Crystal record: SrAg2GeS2Se2 (P1)

SrAg2GeS2Se2 was modelled from SrAg2GeS2Se2 (C2) by rearranging the S and Se atoms into a pattern of space group P1.

Method
We optimised the atoms and lattice with plane-wave HSE06 in VASP. For comparison we relaxed it with r2SCAN (VASP) and the machine-learned potential PET-OMAD-S.

Computing times, on virtual CPUs of a shared Intel Xeon server
Method | k-points | One run
HSE06 (VASP) | 2×2×2 | 5.5 min on 16 CPUs
r2SCAN (VASP) | 4×4×4 | 4.5 min on 12 CPUs
PET-OMAD-S | n/a | under 1 s on 1 CPU
One run is the wall time to compute the 16-atom cell from scratch, at fixed geometry with those k-points, plus any analysis of its bands, orbitals and charges, which differs between methods. Semilocal runs correct the energies, forces and stresses of HSE06 (VASP) for a coarse k-mesh, and a single run's time leaves them out.

The formation energy's elemental references include the S8 molecule. The HSE06 k-mesh is coarse, which can put its gap about 0.1 eV off.

Properties
Method | Band gap (eV) | Formation energy (eV/atom) | Volume per atom (Å³) | Bulk modulus (GPa)
HSE06 | 1.16 | −0.815 | 24.49 | n/a
r2SCAN | 0.60 | −0.840 | 24.22 | n/a
PET-OMAD-S | n/a | −0.709 | 23.18 | 43

In HSE06 the gap is direct in this ordered cell; the valence edge is mainly Ag d, Se p and S p. PBEsol in the program GPAW disagrees on the band gap, giving 0.05 eV.

Stability
At 0 K, PET-OMAD-S finds no imaginary vibration in a supercell of 64 atoms.

Structure
The crystal is triclinic (P1). Its primitive cell in extended XYZ format, in Å:
16
Lattice="0.03 6.936 0.005 -4.8013 -0.0167 5.371 5.8315 0.0291 5.244" pbc="T T T"
S -0.002 5.569 8.015
S -0.537 2.125 2.504
S 3.041 1.279 4.488
S 3.35 4.698 6.051
Se 1.07 5.584 2.844
Se 1.579 2.045 8.021
Se -2.279 4.748 4.544
Se -1.915 1.273 6.131
Ge 3.02 6.897 2.707
Ge 3.482 3.426 7.861
Sr 0.61 3.339 5.237
Sr 5.786 6.912 5.294
Ag -1.26 0.054 3.713
Ag -0.728 3.392 9.018
Ag 2.241 6.751 6.879
Ag 1.682 3.446 1.529